AgH4C2N3Te2 (P21/c)

AgH4C2N3Te2 was built from AgH4C2N3S2 (P21/c) by replacing S by Te.

Method
We optimised the atoms and lattice with plane-wave rVV10 in our DFT code, keeping the symmetry. We then ran G0W0@PBEsol (VASP) on the result.

Computing times, on virtual CPUs of a shared AMD EPYC server
Method | k-points | One run
rVV10 (our DFT code) | 6×2×3 | 2.1 min on 2 CPUs
r2SCAN+D3(BJ) (our DFT code) | 6×2×3 | 45 s on 4 CPUs
revPBE0 (VASP) | 3×1×2 | not given
HSE06+D3(BJ) (VASP) | 4×1×2 | not given
G0W0@PBEsol (VASP) | 3×1×2 | not given
One run is the wall time to compute the 48-atom cell from scratch, at fixed geometry with those k-points, plus any analysis of its bands, orbitals and charges, which differs between methods. Semilocal runs correct the energies, forces and stresses of HSE06+D3(BJ) (VASP) for a coarse k-mesh, and a single run's time leaves them out.

The G0W0@PBEsol gap is rough, as its basis and k-mesh aren't fully converged. Spin-orbit coupling is left out of the properties listed below, though the crystal holds Te. The formation energy's elemental references include diamond-cubic C. The geometry comes from the rVV10 functional, which tends to make lattice constants too large, by up to about 3%.

Structure
data_AgH4C2N3Te2
_symmetry_space_group_name_H-M 'P21/c'
_symmetry_Int_Tables_number 14
_cell_length_a 4.731
_cell_length_b 17.685
_cell_length_c 9.92
_cell_angle_alpha 90
_cell_angle_beta 112.76
_cell_angle_gamma 90
loop_
_atom_site_label
_atom_site_fract_x
_atom_site_fract_y
_atom_site_fract_z
H1 0.775 0.2321 0.0318
H2 0.1906 0.7562 0.2907
H3 0.3589 0.0916 0.1509
H4 0.0932 0.3616 0.4983
C1 0.1016 0.1731 0.1976
C2 0.4698 0.3803 0.3004
N1 0.6324 0.3278 0.3168
N2 0.1975 0.133 0.1096
N3 0.117 0.7245 0.3574
Te1 0.1835 0.4728 0.2699
Te2 0.2864 0.1564 0.4293
Ag1 0.204 0.568 0.0313

Stability
At 0 K, r2SCAN+D3(BJ) in our DFT code finds a vibration that is very soft or unstable.

Properties
Property | Method and value
Band gap (eV) | rVV10 gives 2.09, G0W0@PBEsol gives 3.47
Formation energy (eV/atom) | rVV10 gives 0.010
Volume per atom (Å³) | rVV10 gives 15.94

In rVV10 the gap is nearly direct; the valence edge is mainly Te p. The machine-learned potential SevenNet-0+D3(BJ) disagrees on the volume per atom, giving 14.49 Å³.